Crystal record: HfTa4 (Fmmm)

This crystal was derived from TiNb4 (Fmmm; itself a constructed crystal) by replacing Nb by Ta, then replacing Ti by Hf.

How was it computed?
VASP relaxed the cell in r2SCAN, with PBE PAW potentials (Hf_pv, Ta_pv), a 450 eV cutoff, Gaussian smearing of 0.1 eV. A copy was also relaxed with PBEsol (VASP) and the machine-learned potential SevenNet-0.

Computing times, on virtual CPUs of a shared Intel Xeon server
Method | k-points | One run
r2SCAN (VASP) | 14×14×14 | 3.4 min on 6 CPUs
PBEsol (VASP) | 14×14×14 | 4.9 min on 2 CPUs
rMS-RPBEl (VASP) | 14×14×14 | 3.7 min on 6 CPUs
SevenNet-0 | n/a | under 1 s on 1 CPU
One run is the wall time to compute the 5-atom cell from scratch, at fixed geometry with those k-points, plus any analysis of its bands, orbitals and charges, which differs between methods.

The density of states is a broadened average over interpolated bands, and can be 20% or more from the value at the Fermi level itself.

Where are the atoms?
The crystal is orthorhombic (Fmmm). Its primitive cell in extended XYZ format, in Å:
5
Lattice="1.6762 2.3654 0 -1.6762 2.3654 0 1.6762 0 11.8383" pbc="T T T"
Hf 0 0 0
Ta 1.676 2.365 4.763
Ta 0 2.365 7.075
Ta 1.676 2.365 9.355
Ta 0 2.365 2.483

What is known of its stability?
At 0 K, SevenNet-0 finds almost no stiffness against one strain. In r2SCAN it is unstable against its elements.

What does the calculation predict?
Formation energy (eV/atom): r2SCAN gives 0.081, PBEsol gives 0.071, SevenNet-0 gives 0.044
Volume per atom (Å³): r2SCAN gives 18.77, PBEsol gives 18.29, SevenNet-0 gives 18.92
Density of states at E_F (states/eV per atom): r2SCAN gives 1.39, PBEsol gives 1.44

It has no band gap in r2SCAN, and the states at the Fermi level are mainly Ta d.

What has been measured?
A sample of this composition has been made, with a cell that fits Im-3m (Meena et al., 2023).